Relaxed structures: NiSi

Films of NiSi with (001) faces were cut to different thicknesses. Each has the bulk's composition, and bare surfaces. The in-plane lattice was held at the bulk's, and all atoms relaxed.

The (001) surface of NiSi (P213), 11.2 Å film, relaxed in PBEsol (VASP):
20
Lattice="4.4687 0 0 0 4.4687 0 0 0 22.8401" pbc="T T F"
Si 3.031 1.564 6.485
Ni 3.896 3.848 6.728
Si 1.66 3.83 7.083
Ni 0.736 1.612 7.443
Ni 2.862 0.641 8.794
Si 3.742 2.876 8.75
Si 0.67 0.658 9.564
Ni 1.542 2.883 9.69
Ni 3.803 3.782 10.947
Si 2.923 1.532 10.99
Ni 0.666 1.548 11.894
Si 1.546 3.766 11.85
Ni 2.927 0.649 13.151
Si 3.799 2.892 13.276
Ni 1.607 2.875 14.046
Si 0.726 0.642 14.09
Ni 3.733 3.847 15.397
Si 2.809 1.595 15.757
Ni 0.573 1.613 16.112
Si 1.438 3.798 16.355
